Zn4Si3GeO12 (P-1)

Zn4Si3GeO12 was built from ZnGeO3 (Pnma) by replacing 75% of the Ge by Si in an ordered pattern.

Method
VASP relaxed the cell in PBEsol, with PBE PAW potentials (O, Si, Zn, Ge_d), a 520 eV cutoff, Gaussian smearing of 0.02 eV. That geometry also served for G0W0@r2SCAN (VASP).

Computing times, on virtual CPUs of a shared Intel Xeon server
Method | k-points | One run
PBEsol (VASP) | 4×3×4 | 3.7 min on 1 CPU
r2SCAN (VASP) | 4×3×4 | 3.1 min on 8 CPUs
Hartree-Fock (VASP) | 2×2×2 | 4.4 min on 8 CPUs
HSE06 (VASP) | 2×2×2 | 4.7 min on 8 CPUs
G0W0@r2SCAN (VASP) | 3×2×3 | 27 min on 16 CPUs
evGW@r2SCAN (VASP) | 2×2×2 | 24 min on 16 CPUs
One run is the wall time to compute the 20-atom cell from scratch, at fixed geometry with those k-points, plus any analysis of its bands, orbitals and charges, which differs between methods.

The G0W0@r2SCAN gap is rough, as its basis and k-mesh aren't fully converged.

Structure
data_Zn4Si3GeO12
_symmetry_space_group_name_H-M 'P-1'
_symmetry_Int_Tables_number 2
_cell_length_a 4.87
_cell_length_b 4.962
_cell_length_c 7.098
_cell_angle_alpha 90.66
_cell_angle_beta 90.06
_cell_angle_gamma 90.15
loop_
_atom_site_label
_atom_site_fract_x
_atom_site_fract_y
_atom_site_fract_z
O1 0.6051 0.5415 0.248
O2 0.8932 0.0441 0.2409
O3 0.3207 0.1998 0.4436
O4 0.1969 0.6851 0.4445
O5 0.1997 0.7058 0.0558
O6 0.3014 0.2064 0.0542
Zn1 0.5091 0.04 0.7553
Zn2 0.0069 0.4635 0.2446
Si1 0 0 0
Si2 0.5 0.5 0
Si3 0.5 0.5 0.5
Ge1 0 0 0.5

Properties
Method | Band gap (eV) | Formation energy (eV/atom) | Volume per atom (Å³) | Mean static permittivity
PBEsol | 3.17 | −2.027 | 8.58 | 22.3
G0W0@r2SCAN | 5.71 | n/a | n/a | n/a

In PBEsol the gap is direct; the valence edge is mainly O p; the conduction edge is mainly O s and Zn s. evGW@r2SCAN tends to overestimate gaps. The self-consistent evGW@r2SCAN in the program VASP gives a band gap of 6.46 eV. Hartree-Fock typically makes a semiconductor's gap 5.9 eV too wide. Hartree-Fock in the program VASP disagrees on the band gap, giving 15.02 eV.

Stability
At 0 K, PBEsol finds no imaginary vibration at the zone centre. Its PBEsol energy of mixing from ZnGeO3 and ZnSiO3 in the Pnma structure is +6 meV/atom.